Crystal record: Ti2TaNbGe2 (P-4m2)

Ti2TaNbGe2 was built from Sc2TaNbGe2 (P-4m2) by replacing Sc by Ti.

r2SCAN: meta-GGA DFT (our DFT code), gave the structure
HSE06: hybrid DFT (our DFT code), relaxed for itself

Computing times, on virtual CPUs of a shared AMD EPYC server
Method | k-points | One run
r2SCAN (our DFT code) | 9×9×5 | 44 s on 1 CPU
MS1 (VASP) | 9×9×5 | not given
revTPSS (VASP) | 9×9×5 | not given
HSE06 (our DFT code) | 7×7×4 | 59 s on 2 CPUs
HISS+SOC (our DFT code) | 7×7×4 | 3.6 min on 8 CPUs
One run is the wall time to compute the 6-atom cell from scratch, at fixed geometry with those k-points, plus any analysis of its bands, orbitals and charges, which differs between methods.

The plasma energy is the unscreened one, from the bands' slopes on the Fermi surface, which was sampled on a fine grid of its own, and not on the k-mesh. It is not the plasmon's energy, which is shifted by transitions between bands. Among metals that have been measured, Drude fits to optical data mostly come within 10% of such values for simple and noble metals. They are up to about 40% lower for transition metals and their compounds, and lower still for strongly correlated ones. The mean over directions is a root mean square, and can be far from the value in any one direction: here the values in the basal plane and along c differ by a factor of up to 1.5. Spin-orbit coupling can matter with Ta: in tests on metals with 5d elements, it lowered the plasma energy by 5% typically and 17% at most. The product ρλ of resistivity and mean free path follows from the Fermi surface alone, which was sampled on a fine grid of its own, and not on the k-mesh. It assumes one mean free path λ for all electrons, and gives neither ρ nor λ by itself. The smaller it is, the less resistivity a thin film's or wire's surfaces add. As a guide to real films it is rough: among metals that have been measured, fits to resistivity against thickness match it for some, and are larger for most, at times tenfold. The mean over directions is a harmonic one, and can be far from the value in any one direction: here the values in the basal plane and along c differ by a factor of up to 1.5. Spin-orbit coupling can matter with Ta: in tests on W and Pt, it raised ρλ by 10 to 25%. HSE06 tends to make a metal's bands too wide and its moments too large, so a GGA is often nearer to measurement.

The crystal is tetragonal (P-4m2). Its primitive cell in extended XYZ format, in Å:
6
Lattice="3.7627 0 0 0 3.7627 0 0 0 7.2182" pbc="T T T"
Ti 0 1.881 2.597
Ti 1.881 0 4.621
Ge 0 1.881 5.202
Ge 1.881 0 2.016
Nb 1.881 1.881 0
Ta 0 0 0

At 0 K, PBEsol in our DFT code finds it unstable against strain.

Formation energy (eV/atom): r2SCAN gives −0.524, HSE06 gives −0.554
Volume per atom (Å³): r2SCAN gives 17.03, HSE06 gives 16.86
Drude plasma energy (mean over directions), in eV: r2SCAN gives 3.93
Resistivity times mean free path, ρλ (mean over directions), in 10⁻¹⁶ Ω m²: r2SCAN gives 15.5

It has no band gap in r2SCAN. It has none in HSE06 or HISS+SOC either.